Relaxed structures: In4GaNAs4

In In4GaNAs4, every In atom was replaced by Al or Sb. Each began in the structure of In4GaNAs4, and the atoms and the lattice relaxed within its symmetry.

In4GaNAs4 (I-4), relaxed in r2SCANh:
{"group": "I-4", "cell": {"a": 9.098, "c": 5.787}, "sites": [["As", "8g", 0.0952, 0.2995, 0.0138], ["Ga", "2c", 0, 0.5, 0.25], ["In", "8g", 0.0877, 0.8199, 0.7101], ["N", "2b", 0, 0, 0.5]]}

In4GaNAs4 (I-4), relaxed in HSE06:
{"group": "I-4", "cell": {"a": 9.122, "c": 5.807}, "sites": [["As", "8g", 0.0955, 0.2992, 0.0131], ["Ga", "2c", 0, 0.5, 0.25], ["In", "8g", 0.0877, 0.8203, 0.7098], ["N", "2b", 0, 0, 0.5]]}

Al4GaNAs4 (I-4), relaxed in PBEsol:
{"group": "I-4", "cell": {"a": 8.499, "c": 5.399}, "sites": [["Al", "8g", 0.0834, 0.8299, 0.7023], ["As", "8g", 0.1043, 0.2879, 0.9973], ["Ga", "2c", 0, 0.5, 0.25], ["N", "2b", 0, 0, 0.5]]}

Al4GaNAs4 (I-4), relaxed in r2SCANh:
{"group": "I-4", "cell": {"a": 8.493, "c": 5.391}, "sites": [["Al", "8g", 0.0836, 0.8296, 0.7034], ["As", "8g", 0.1043, 0.2884, 0.9976], ["Ga", "2c", 0, 0.5, 0.25], ["N", "2b", 0, 0, 0.5]]}

Al4GaNAs4 (I-4), relaxed in HSE06:
{"group": "I-4", "cell": {"a": 8.51, "c": 5.403}, "sites": [["Al", "8g", 0.0834, 0.83, 0.7028], ["As", "8g", 0.1045, 0.2879, 0.9971], ["Ga", "2c", 0, 0.5, 0.25], ["N", "2b", 0, 0, 0.5]]}

Sb4GaNAs4 (I-4), relaxed in PBEsol:
{"group": "I-4", "cell": {"a": 8.014, "c": 7.293}, "sites": [["As", "8g", 0.0865, 0.7515, 0.9213], ["Ga", "2d", 0, 0.5, 0.75], ["N", "2b", 0, 0, 0.5], ["Sb", "8g", 0.0672, 0.2315, 0.3453]]}

Sb4GaNAs4 (I-4), relaxed in HSE06:
{"group": "I-4", "cell": {"a": 8.187, "c": 7.256}, "sites": [["As", "8g", 0.0926, 0.7421, 0.9204], ["Ga", "2d", 0, 0.5, 0.75], ["N", "2b", 0, 0, 0.5], ["Sb", "8g", 0.0724, 0.2243, 0.3452]]}

Sb4GaNAs4 (I-4), held on the lattice of In4GaNAs4, relaxed in r2SCAN:
{"group": "I-4", "cell": {"a": 9.126, "c": 5.811}, "sites": [["As", "8g", 0.0956, 0.263, 0.0816], ["Ga", "2c", 0, 0.5, 0.25], ["N", "2b", 0, 0, 0.5], ["Sb", "8g", 0.0511, 0.7865, 0.6626]]}

Sb4GaNAs4 (I-4), held on the lattice of In4GaNAs4, relaxed in PBEsol:
{"group": "I-4", "cell": {"a": 9.095, "c": 5.794}, "sites": [["As", "8g", 0.0925, 0.2589, 0.0841], ["Ga", "2c", 0, 0.5, 0.25], ["N", "2b", 0, 0, 0.5], ["Sb", "8g", 0.0469, 0.781, 0.6538]]}

Sb4GaNAs4 (I-4), held on the lattice of In4GaNAs4, relaxed in HSE06:
{"group": "I-4", "cell": {"a": 9.122, "c": 5.807}, "sites": [["As", "8g", 0.098, 0.2618, 0.0809], ["Ga", "2c", 0, 0.5, 0.25], ["N", "2b", 0, 0, 0.5], ["Sb", "8g", 0.0497, 0.7873, 0.6623]]}
